Relaxed structures: Sc15BiTe4Se4

A second Bi atom was put on Sc sites at different distances from the first, in Bi-doped Sc4TeSe. All runs used one cell of 24 atoms, in which the atoms and the lattice relaxed.

Sc15BiTe4Se4 (P1), relaxed in PBEsol:
24
Lattice="3.8468 -0.327 7.3884 -6.231 6.019 -0.1927 -5.9404 -5.6921 0.1678" pbc="T T T"
Te -8.023 -1.182 0.342
Sc -7.13 -4.117 0.561
Te -1.508 -1.398 0.616
Sc -7.038 1.621 0.784
Sc -10.114 0.424 1.982
Sc -3.585 -2.793 2.066
Sc -3.572 0.069 2.215
Sc -3.679 3.115 2.275
Sc -6.405 -1.169 2.76
Se -5.88 -3.776 2.853
Sc -6.541 4.059 2.902
Se -5.7 1.497 3.208
Se -2.556 -1.511 4.324
Sc -8.167 1.387 4.295
Se -2.285 3.941 4.372
Sc -1.695 1.204 4.55
Bi 1.195 -0.333 4.877
Sc -4.628 -3.081 5.151
Sc -4.612 -0.039 5.243
Sc -4.577 2.903 5.338
Sc -1.323 -1.615 6.729
Sc -1.196 4.079 6.727
Te -6.673 1.447 6.798
Te -0.434 1.286 7.201

Sc7BiTe2Se2 (P1), close pair, relaxed in PBEsol:
24
Lattice="4.0886 0.1006 7.0411 -6.697 6.0287 0.2033 -6.4793 -5.7983 -0.0897" pbc="T T T"
Te -2.648 -1.529 0.267
Te -8.213 -1.404 0.52
Sc -0.93 1.249 0.816
Sc -7.787 1.931 0.947
Sc -3.974 2.933 1.807
Sc -4.15 0.015 2.068
Sc -10.186 0.032 2.202
Sc -4.106 -3.004 2.272
Bi -6.555 4.615 2.335
Se -6.436 -3.722 3.06
Sc -7.026 -1.124 3.058
Se -6.048 1.411 3.14
Se -2.86 3.817 4.029
Se -3.068 -1.311 4.218
Sc -2.196 1.292 4.169
Sc -8.262 2.331 4.25
Bi -3.958 -5.203 4.858
Sc -5.278 3.534 4.879
Sc -5.351 -2.739 5.352
Sc -5.182 0.216 5.366
Sc -1.874 4.786 6.323
Sc -1.432 -1.404 6.489
Te -1.065 1.537 6.72
Te -7.162 1.741 6.915

Sc7BiTe2Se2 (P1), middle pair, relaxed in PBEsol:
24
Lattice="3.8028 -0.4045 7.0592 -6.4282 6.6025 -0.082 -5.8461 -5.9472 0.1932" pbc="T T T"
Sc -6.811 -3.599 0.481
Sc -3.067 -0.296 0.64
Sc -6.483 1.737 0.747
Te -7.162 4.499 0.977
Te -8.744 0.072 1.307
Sc -3.174 -3.427 1.764
Sc 0.763 0.057 1.972
Sc -4.305 3.838 2.373
Se -5.774 -3.539 2.811
Sc -6.118 -0.976 2.769
Se -3.322 -0.932 3.268
Se -5.769 1.794 3.386
Sc -1.016 -2.589 3.98
Sc -8.428 0.98 4.001
Se -2.393 4 4.106
Sc -1.621 1.171 4.486
Bi 1.112 -0.618 4.722
Sc -4.18 -3.167 4.798
Sc -4.569 0.172 5.437
Sc -4.479 3.176 5.548
Sc -6.988 -1.464 6.456
Te -7.033 1.499 6.457
Bi -2.093 -1.362 6.653
Te -0.007 1.982 6.908

Sc7BiTe2Se2 (P1), far pair, relaxed in PBEsol:
24
Lattice="3.9974 0.2018 7.5256 -6.0812 5.7719 0.0281 -6.2967 -5.962 -0.1907" pbc="T T T"
Sc -6.697 1.295 0.678
Te -8.732 -0.713 0.88
Te -6.725 4.172 1.189
Sc -5.365 -5.18 1.655
Bi -3.543 -3.024 2.039
Sc -6.302 -1.779 2.06
Se -1.485 1.817 2.063
Sc -3.309 -0.143 2.342
Sc -3.806 3.109 2.713
Se -5.696 1 3.062
Sc -8.425 0.424 3.821
Sc -0.887 -2.444 3.868
Se -7.402 -1.968 4.395
Bi 1.104 -0.131 4.57
Sc -4.73 -2.831 4.798
Sc -1.552 1.393 4.808
Se -2.722 -0.971 5.09
Sc -4.65 0.813 5.462
Sc -3.476 3.604 5.944
Te -1.232 -4.099 6.278
Sc -6.914 -1.177 6.759
Sc -0.464 -1.234 6.976
Sc 2.555 0.796 7.103
Te -0.03 1.844 7.3

Sc4TeSe (P1), relaxed in PBEsol:
24
Lattice="3.8873 -0.0008 7.1936 -6.1914 5.7067 0.0117 -6.1927 -5.7023 0.0136" pbc="T T T"
Te -8.07 -1.422 0.375
Te -1.875 -1.425 0.362
Sc -7.187 -4.275 0.638
Sc -7.182 1.43 0.637
Sc -3.766 -2.848 2.144
Sc -3.766 -0.002 2.145
Sc -3.765 2.857 2.145
Sc -9.958 0.001 2.157
Sc -6.531 -1.424 2.816
Sc -0.339 -1.426 2.804
Se -5.944 -4.277 3.011
Se -5.943 1.428 3.01
Se -2.554 -1.425 4.209
Se -2.553 4.28 4.208
Sc -8.158 1.43 4.414
Sc -1.966 1.428 4.403
Sc -4.731 -2.853 5.074
Sc -4.731 0.006 5.075
Sc 1.462 0.002 5.061
Sc -4.73 2.851 5.075
Sc -1.314 -1.426 6.582
Sc -1.311 4.279 6.581
Te -0.426 1.426 6.845
Te -6.622 1.429 6.856
